Relaxed structures: Mg3ScZn8

One point defect at a time was put into Mg3ScZn8: Mg vacancy (next to 4 Mg and 12 Zn); Sc-on-Mg antisite (next to 1 Mg, 3 Sc and 12 Zn); Mg-on-Zn antisite (site 2 of 4). The perfect cell has 36 atoms. Its lattice was held, and the atoms relaxed.

Mg3ScZn8 (P3m1), relaxed in r2SCAN:
{"group": "P3m1", "cell": {"a": 5.151, "c": 8.427}, "sites": [["Mg", "1a", 0, 0, 0.3739], ["Mg", "1c", "2/3", "1/3", 0.5015], ["Mg", "1c", "2/3", "1/3", 0.8771], ["Sc", "1a", 0, 0, 0.0013], ["Zn", "1b", "1/3", "2/3", 0.4463], ["Zn", "1b", "1/3", "2/3", 0.9428], ["Zn", "3d", 0.1631, 0.3261, 0.6919], ["Zn", "3d", 0.5026, 0.0052, 0.192]]}

Mg3ScZn8 (P3m1), relaxed in PBEsol:
{"group": "P3m1", "cell": {"a": 5.129, "c": 8.387}, "sites": [["Mg", "1a", 0, 0, 0.3733], ["Mg", "1b", "1/3", "2/3", 0.502], ["Mg", "1b", "1/3", "2/3", 0.8779], ["Sc", "1a", 0, 0, 0.001], ["Zn", "1c", "2/3", "1/3", 0.4462], ["Zn", "1c", "2/3", "1/3", 0.9428], ["Zn", "3d", 0.0052, 0.5026, 0.1916], ["Zn", "3d", 0.326, 0.163, 0.6922]]}

A neutral Mg vacancy (next to 4 Mg and 12 Zn) in Mg3ScZn8 (P3m1), 36-atom cell, relaxed in r2SCAN:
{"group": "P31m", "cell": {"a": 8.921, "c": 8.427}, "sites": [["Mg", "1a", 0, 0, 0.1445], ["Mg", "2b", "1/3", "2/3", 0.1217], ["Mg", "2b", "1/3", "2/3", 0.4988], ["Mg", "3c", 0, 0.3187, 0.6191], ["Sc", "3c", 0, 0.3292, 0.9973], ["Zn", "3c", 0, 0.4933, 0.3071], ["Zn", "3c", 0, 0.6629, 0.5535], ["Zn", "3c", 0, 0.6659, 0.0573], ["Zn", "3c", 0, 0.8367, 0.8089], ["Zn", "6d", 0.1649, 0.3339, 0.3098], ["Zn", "6d", 0.1683, 0.6652, 0.8073]]}

A neutral Mg vacancy (next to 4 Mg and 12 Zn) in Mg3ScZn8 (P3m1), 36-atom cell, relaxed in PBEsol:
{"group": "P31m", "cell": {"a": 8.884, "c": 8.387}, "sites": [["Mg", "1a", 0, 0, 0.1444], ["Mg", "2b", "1/3", "2/3", 0.1209], ["Mg", "2b", "1/3", "2/3", 0.4986], ["Mg", "3c", 0, 0.6829, 0.6191], ["Sc", "3c", 0, 0.671, 0.9975], ["Zn", "3c", 0, 0.1634, 0.8097], ["Zn", "3c", 0, 0.3342, 0.0573], ["Zn", "3c", 0, 0.3373, 0.5537], ["Zn", "3c", 0, 0.5065, 0.3066], ["Zn", "6d", 0.1647, 0.8308, 0.3095], ["Zn", "6d", 0.1682, 0.5034, 0.8076]]}

A neutral Sc-on-Mg antisite (next to 1 Mg, 3 Sc and 12 Zn) in Mg3ScZn8 (P3m1), 36-atom cell, relaxed in r2SCAN:
{"group": "P31m", "cell": {"a": 8.921, "c": 8.427}, "sites": [["Mg", "1a", 0, 0, 0.4963], ["Mg", "2b", "1/3", "2/3", 0.1248], ["Mg", "2b", "1/3", "2/3", 0.4969], ["Mg", "3c", 0, 0.3335, 0.6254], ["Sc", "1a", 0, 0, 0.1125], ["Sc", "3c", 0, 0.337, 0.0001], ["Zn", "3c", 0, 0.4962, 0.3116], ["Zn", "3c", 0, 0.6679, 0.0578], ["Zn", "3c", 0, 0.67, 0.5553], ["Zn", "3c", 0, 0.8355, 0.809], ["Zn", "6d", 0.1621, 0.3307, 0.3062], ["Zn", "6d", 0.1688, 0.6646, 0.8082]]}

A neutral Sc-on-Mg antisite (next to 1 Mg, 3 Sc and 12 Zn) in Mg3ScZn8 (P3m1), 36-atom cell, relaxed in PBEsol:
{"group": "P31m", "cell": {"a": 8.884, "c": 8.387}, "sites": [["Mg", "1a", 0, 0, 0.4953], ["Mg", "2b", "1/3", "2/3", 0.1239], ["Mg", "2b", "1/3", "2/3", 0.4966], ["Mg", "3c", 0, 0.6666, 0.6259], ["Sc", "1a", 0, 0, 0.112], ["Sc", "3c", 0, 0.6632, 0.0004], ["Zn", "3c", 0, 0.1643, 0.8096], ["Zn", "3c", 0, 0.3299, 0.5555], ["Zn", "3c", 0, 0.3318, 0.0577], ["Zn", "3c", 0, 0.5041, 0.3113], ["Zn", "6d", 0.162, 0.8316, 0.3057], ["Zn", "6d", 0.1688, 0.5041, 0.8088]]}

A neutral Mg-on-Zn antisite (site 2 of 4) in Mg3ScZn8 (P3m1), 36-atom cell, relaxed in r2SCAN:
{"group": "P31m", "cell": {"a": 8.921, "c": 8.427}, "sites": [["Mg", "1a", 0, 0, 0.061], ["Mg", "3c", 0, 0.3325, 0.4988], ["Mg", "3c", 0, 0.3357, 0.1233], ["Mg", "3c", 0, 0.6667, 0.6256], ["Sc", "3c", 0, 0.6621, 0.9972], ["Zn", "1a", 0, 0, 0.5549], ["Zn", "2b", "1/3", "2/3", 0.0561], ["Zn", "2b", "1/3", "2/3", 0.5531], ["Zn", "3c", 0, 0.1711, 0.8049], ["Zn", "3c", 0, 0.8258, 0.3159], ["Zn", "6d", 0.1625, 0.6637, 0.3076], ["Zn", "6d", 0.1639, 0.4981, 0.8066]]}

A neutral Mg-on-Zn antisite (site 2 of 4) in Mg3ScZn8 (P3m1), 36-atom cell, relaxed in PBEsol:
{"group": "P31m", "cell": {"a": 8.884, "c": 8.387}, "sites": [["Mg", "1a", 0, 0, 0.0613], ["Mg", "3c", 0, 0.3334, 0.6261], ["Mg", "3c", 0, 0.6642, 0.1225], ["Mg", "3c", 0, 0.6672, 0.4983], ["Sc", "3c", 0, 0.3378, 0.9973], ["Zn", "1a", 0, 0, 0.5554], ["Zn", "2b", "1/3", "2/3", 0.056], ["Zn", "2b", "1/3", "2/3", 0.5531], ["Zn", "3c", 0, 0.1742, 0.3163], ["Zn", "3c", 0, 0.8289, 0.8052], ["Zn", "6d", 0.1624, 0.4986, 0.3071], ["Zn", "6d", 0.1639, 0.6658, 0.807]]}
